Relaxed structures: WMoTe4

A uniaxial stress strained WMoTe4 along [0001]. Positive strain is tensile. The atoms and the rest of the lattice relaxed, so that the only stress is the imposed one.

WMoTe4 (P-3m1), -2% uniaxial strain along [0001], relaxed in rev-vdW-DF2 (VASP):
{"group": "P-3m1", "cell": {"a": 3.541, "c": 27.611}, "sites": [["Mo", "2d", "1/3", "2/3", 0.3752], ["Te", "2d", "1/3", "2/3", 0.0595], ["Te", "2d", "1/3", "2/3", 0.1911], ["Te", "2d", "1/3", "2/3", 0.5593], ["Te", "2d", "1/3", "2/3", 0.6903], ["W", "2d", "1/3", "2/3", 0.8747]]}

WMoTe4 (P-3m1), -1% uniaxial strain along [0001], relaxed in rev-vdW-DF2 (VASP):
{"group": "P-3m1", "cell": {"a": 3.538, "c": 27.893}, "sites": [["Mo", "2d", "1/3", "2/3", 0.3752], ["Te", "2d", "1/3", "2/3", 0.06], ["Te", "2d", "1/3", "2/3", 0.1905], ["Te", "2d", "1/3", "2/3", 0.5598], ["Te", "2d", "1/3", "2/3", 0.6897], ["W", "2d", "1/3", "2/3", 0.8748]]}

WMoTe4 (P-3m1), +1% uniaxial strain along [0001], relaxed in rev-vdW-DF2 (VASP):
{"group": "P-3m1", "cell": {"a": 3.533, "c": 28.456}, "sites": [["Mo", "2d", "1/3", "2/3", 0.3753], ["Te", "2d", "1/3", "2/3", 0.0611], ["Te", "2d", "1/3", "2/3", 0.1894], ["Te", "2d", "1/3", "2/3", 0.5608], ["Te", "2d", "1/3", "2/3", 0.6886], ["W", "2d", "1/3", "2/3", 0.8747]]}

WMoTe4 (P-3m1), +2% uniaxial strain along [0001], relaxed in rev-vdW-DF2 (VASP):
{"group": "P-3m1", "cell": {"a": 3.531, "c": 28.738}, "sites": [["Mo", "2d", "1/3", "2/3", 0.3754], ["Te", "2d", "1/3", "2/3", 0.0618], ["Te", "2d", "1/3", "2/3", 0.189], ["Te", "2d", "1/3", "2/3", 0.5613], ["Te", "2d", "1/3", "2/3", 0.688], ["W", "2d", "1/3", "2/3", 0.8746]]}

WMoTe4 (P-3m1), +2% uniaxial strain along [0001], other dimensions held, relaxed in rev-vdW-DF2 (VASP):
{"group": "P-3m1", "cell": {"a": 3.535, "c": 28.738}, "sites": [["Mo", "2d", "1/3", "2/3", 0.3754], ["Te", "2d", "1/3", "2/3", 0.0618], ["Te", "2d", "1/3", "2/3", 0.1889], ["Te", "2d", "1/3", "2/3", 0.5614], ["Te", "2d", "1/3", "2/3", 0.6879], ["W", "2d", "1/3", "2/3", 0.8747]]}
